Relaxed structures: ZnV2O4

In ZnV2O4, one V atom in 8 was replaced by Na, Ta or Au. All runs used one cell of 28 atoms, in which the atoms and the lattice relaxed.

Na substituting for V in ZnV2O4 (I41/amd), 1 in 8, spin-polarized, not the ground state, relaxed in PBEsol:
{"group": "P2/m", "cell": {"a": 5.965, "b": 5.854, "c": 8.326, "beta": 91.68}, "sites": [["Na", "1c", 0, 0, 0.5], ["O", "2m", 0.0523, 0, 0.2327], ["O", "2m", 0.4926, 0, 0.2582], ["O", "2n", 0.0253, 0.5, 0.2412], ["O", "2n", 0.4923, 0.5, 0.2361], ["O", "4o", 0.2532, 0.2746, 0.0068], ["O", "4o", 0.2756, 0.2426, 0.4775], ["V", "1b", 0, 0.5, 0], ["V", "1e", 0.5, 0.5, 0], ["V", "1g", 0.5, 0, 0.5], ["V", "4o", 0.2604, 0.2521, 0.2499], ["Zn", "2m", 0.2384, 0, 0.8734], ["Zn", "2n", 0.2414, 0.5, 0.6196]]}

Na substituting for V in ZnV2O4 (I41/amd), 1 in 8, spin-polarized, not the ground state, relaxed in r2SCAN (second run):
{"group": "P2/m", "cell": {"a": 5.953, "b": 6.0, "c": 8.297, "beta": 91.84}, "sites": [["Na", "1d", 0.5, 0, 0], ["O", "2m", 0.0062, 0, 0.2398], ["O", "2m", 0.4476, 0, 0.2704], ["O", "2n", 0.0156, 0.5, 0.2638], ["O", "2n", 0.4732, 0.5, 0.2563], ["O", "4o", 0.2286, 0.2451, 0.021], ["O", "4o", 0.2481, 0.2761, 0.4902], ["V", "1a", 0, 0, 0], ["V", "1f", 0, 0.5, 0.5], ["V", "1h", 0.5, 0.5, 0.5], ["V", "4o", 0.2433, 0.2489, 0.2443], ["Zn", "2m", 0.2587, 0, 0.6204], ["Zn", "2n", 0.2574, 0.5, 0.8775]]}

Na substituting for V in ZnV2O4 (I41/amd), 1 in 8, spin-polarized, not the ground state, relaxed in HSE06:
{"group": "P2/m", "cell": {"a": 6.026, "b": 5.966, "c": 8.321, "beta": 90.98}, "sites": [["Na", "1c", 0, 0, 0.5], ["O", "2m", 0.0473, 0, 0.2332], ["O", "2m", 0.4903, 0, 0.2631], ["O", "2n", 0.0105, 0.5, 0.231], ["O", "2n", 0.4744, 0.5, 0.234], ["O", "4o", 0.2436, 0.2806, 0.0046], ["O", "4o", 0.2818, 0.235, 0.4824], ["V", "1b", 0, 0.5, 0], ["V", "1e", 0.5, 0.5, 0], ["V", "1g", 0.5, 0, 0.5], ["V", "4o", 0.2498, 0.2473, 0.2487], ["Zn", "2m", 0.2421, 0, 0.8726], ["Zn", "2n", 0.2611, 0.5, 0.6223]]}

Na substituting for V in ZnV2O4 (I41/amd), 1 in 8, spin-polarized, not the ground state, relaxed in HSE12:
{"group": "P2/m", "cell": {"a": 6.013, "b": 5.959, "c": 8.313, "beta": 90.8}, "sites": [["Na", "1c", 0, 0, 0.5], ["O", "2m", 0.0469, 0, 0.2337], ["O", "2m", 0.4906, 0, 0.2634], ["O", "2n", 0.0098, 0.5, 0.2296], ["O", "2n", 0.4741, 0.5, 0.2339], ["O", "4o", 0.2429, 0.2808, 0.0049], ["O", "4o", 0.282, 0.2347, 0.4832], ["V", "1b", 0, 0.5, 0], ["V", "1e", 0.5, 0.5, 0], ["V", "1g", 0.5, 0, 0.5], ["V", "4o", 0.25, 0.247, 0.2492], ["Zn", "2m", 0.2412, 0, 0.8727], ["Zn", "2n", 0.2622, 0.5, 0.6225]]}

Ta substituting for V in ZnV2O4 (I41/amd), 1 in 8, spin-polarized, not the ground state, relaxed in r2SCAN:
{"group": "P2/m", "cell": {"a": 6.004, "b": 5.916, "c": 8.542, "beta": 90.8}, "sites": [["O", "2m", 0.0042, 0, 0.2654], ["O", "2m", 0.4716, 0, 0.2609], ["O", "2n", 0.0121, 0.5, 0.2343], ["O", "2n", 0.4794, 0.5, 0.2383], ["O", "4o", 0.2403, 0.2344, 0.4949], ["O", "4o", 0.2541, 0.2707, 0.0101], ["Ta", "1c", 0, 0, 0.5], ["V", "1b", 0, 0.5, 0], ["V", "1e", 0.5, 0.5, 0], ["V", "1g", 0.5, 0, 0.5], ["V", "4o", 0.2474, 0.2558, 0.2483], ["Zn", "2m", 0.2682, 0, 0.879], ["Zn", "2n", 0.2529, 0.5, 0.6367]]}

Ta substituting for V in ZnV2O4 (I41/amd), 1 in 8, spin-polarized, not the ground state, relaxed in PBEsol:
{"group": "P2/m", "cell": {"a": 5.899, "b": 5.925, "c": 8.42, "beta": 90.43}, "sites": [["O", "2m", 0.0195, 0, 0.2386], ["O", "2m", 0.4946, 0, 0.241], ["O", "2n", 0.0234, 0.5, 0.263], ["O", "2n", 0.4795, 0.5, 0.2609], ["O", "4o", 0.2484, 0.2694, 0.4883], ["O", "4o", 0.2518, 0.238, 0.0055], ["Ta", "1d", 0.5, 0, 0], ["V", "1a", 0, 0, 0], ["V", "1f", 0, 0.5, 0.5], ["V", "1h", 0.5, 0.5, 0.5], ["V", "4o", 0.2513, 0.2482, 0.2501], ["Zn", "2m", 0.2385, 0, 0.6176], ["Zn", "2n", 0.2465, 0.5, 0.865]]}

Ta substituting for V in ZnV2O4 (I41/amd), 1 in 8, spin-polarized, not the ground state, relaxed in HSE06:
{"group": "P2/m", "cell": {"a": 5.994, "b": 5.926, "c": 8.61, "beta": 90.12}, "sites": [["O", "2m", 0.0071, 0, 0.2673], ["O", "2m", 0.4717, 0, 0.2587], ["O", "2n", 0.0164, 0.5, 0.2314], ["O", "2n", 0.4779, 0.5, 0.2375], ["O", "4o", 0.2364, 0.2355, 0.4918], ["O", "4o", 0.2527, 0.272, 0.0099], ["Ta", "1c", 0, 0, 0.5], ["V", "1b", 0, 0.5, 0], ["V", "1e", 0.5, 0.5, 0], ["V", "1g", 0.5, 0, 0.5], ["V", "4o", 0.2498, 0.2522, 0.2469], ["Zn", "2m", 0.2662, 0, 0.8796], ["Zn", "2n", 0.2519, 0.5, 0.6357]]}

Ta substituting for V in ZnV2O4 (I41/amd), 1 in 8, spin-polarized, not the ground state, relaxed in HSE12:
{"group": "P2/m", "cell": {"a": 5.991, "b": 5.914, "c": 8.6, "beta": 90.09}, "sites": [["O", "2m", 0.0081, 0, 0.2675], ["O", "2m", 0.4717, 0, 0.2578], ["O", "2n", 0.0172, 0.5, 0.2313], ["O", "2n", 0.4785, 0.5, 0.2373], ["O", "4o", 0.2352, 0.2357, 0.4914], ["O", "4o", 0.2525, 0.2721, 0.0096], ["Ta", "1c", 0, 0, 0.5], ["V", "1b", 0, 0.5, 0], ["V", "1e", 0.5, 0.5, 0], ["V", "1g", 0.5, 0, 0.5], ["V", "4o", 0.2504, 0.2521, 0.2466], ["Zn", "2m", 0.266, 0, 0.8795], ["Zn", "2n", 0.2512, 0.5, 0.6355]]}

Au substituting for V in ZnV2O4 (I41/amd), 1 in 8, spin-polarized, not the ground state, relaxed in r2SCAN:
28
Lattice="4.3061 -4.2076 0.0762 4.274 4.1735 0.092 0.1782 0.0154 8.4325" pbc="T T T"
Zn 4.338 -0.068 0.091
O 7.15 0.917 0.877
O 5.223 3.154 0.98
Au 1.091 1.045 1.077
V 3.228 3.132 1.123
O 5.539 -1.098 1.342
O 3.612 1.139 1.445
Zn 2.15 -2.049 2.139
O 3.241 3.103 3.149
V 3.32 1.057 3.24
V 5.464 -1.077 3.316
O 3.385 -0.972 3.318
O 5.372 0.933 3.414
O 1.491 1.244 3.651
Zn 0.118 0.008 4.28
O 1.328 -1.172 5.329
V 3.333 -1.051 5.331
O 5.338 -0.93 5.334
O 3.523 0.993 5.278
V 5.47 1.036 5.377
O 7.417 1.078 5.477
Zn 6.548 -2.11 6.383
O 5.175 -3.345 7.012
O 3.281 -1.13 7.345
O 5.568 1.139 7.341
V 5.476 3.149 7.439
V 7.62 1.015 7.515
O 7.698 -1.031 7.606

Au substituting for V in ZnV2O4 (I41/amd), 1 in 8, spin-polarized, not the ground state, relaxed in PBEsol:
28
Lattice="4.2093 -4.0908 0.1066 4.2435 4.1252 0.1635 0.2738 0.058 8.548" pbc="T T T"
Zn 4.202 -0.071 0.184
O 7.044 0.945 0.942
O 5.204 3.137 1.036
Au 1.095 1.039 1.109
V 3.217 3.101 1.191
O 5.439 -1.026 1.453
O 3.599 1.166 1.547
Zn 2.198 -1.943 2.141
O 7.471 -0.984 3.345
O 3.414 -0.944 3.423
V 5.45 -0.928 3.436
V 3.387 1.057 3.374
O 5.398 1.072 3.552
O 1.553 1.239 3.632
Zn 0.183 0.036 4.268
V 3.337 -0.978 5.437
O 5.354 -0.857 5.447
O 3.505 1.019 5.411
V 5.458 1.085 5.518
O 7.412 1.15 5.626
O 5.563 3.027 5.59
Zn 6.49 -1.991 6.605
O 5.12 -3.195 7.242
O 3.259 -1.011 7.45
O 5.518 1.098 7.485
V 5.467 3.098 7.601
V 7.53 1.112 7.663
O 3.446 3.153 7.692

Au substituting for V in ZnV2O4 (I41/amd), 1 in 8, spin-polarized, not the ground state, relaxed in HSE06:
28
Lattice="4.3066 -4.1734 0.0694 4.2915 4.1568 0.0742 0.1524 0.0043 8.5405" pbc="T T T"
Zn 4.38 -0.061 0.076
O 7.173 0.945 0.827
O 5.216 3.137 0.961
Au 1.092 1.04 1.086
V 3.238 3.118 1.123
O 5.566 -1.075 1.355
O 3.609 1.118 1.489
Zn 6.402 2.124 2.24
O 3.241 3.067 3.176
V 5.466 -1.053 3.334
V 3.305 1.065 3.252
O 3.362 -0.937 3.361
O 5.341 0.94 3.424
O 1.503 1.192 3.628
Zn 0.108 -0.007 4.362
O 5.317 -0.942 5.339
O 3.497 1 5.285
O 1.326 -1.148 5.443
V 3.321 -1.045 5.391
V 5.467 1.034 5.428
O 7.437 1.067 5.571
Zn 6.535 -2.083 6.421
O 5.14 -3.282 7.154
O 3.281 -1.152 7.421
O 5.593 1.127 7.432
V 5.469 3.12 7.522
V 7.629 1.002 7.604
O 7.693 -1 7.68

Au substituting for V in ZnV2O4 (I41/amd), 1 in 8, spin-polarized, not the ground state, relaxed in HSE12:
28
Lattice="4.2941 -4.1634 0.0649 4.2822 4.1501 0.0712 0.1444 0.0058 8.5389" pbc="T T T"
Zn 4.373 -0.056 0.075
O 7.157 0.945 0.817
O 5.203 3.129 0.955
Au 1.089 1.038 1.085
V 3.23 3.113 1.121
O 5.551 -1.066 1.352
O 3.597 1.119 1.489
Zn 6.381 2.119 2.231
V 3.294 1.064 3.248
O 3.23 3.058 3.176
V 5.447 -1.051 3.327
O 3.349 -0.934 3.355
O 5.324 0.941 3.421
O 1.495 1.185 3.618
Zn 0.104 -0.008 4.362
O 5.299 -0.938 5.329
O 3.479 0.998 5.278
O 1.317 -1.143 5.445
V 3.308 -1.041 5.387
V 5.449 1.034 5.423
O 7.419 1.071 5.567
Zn 6.512 -2.073 6.412
O 5.121 -3.266 7.156
O 3.267 -1.148 7.419
O 5.574 1.128 7.424
V 5.451 3.12 7.519
V 7.604 1.005 7.597
O 7.668 -0.989 7.669
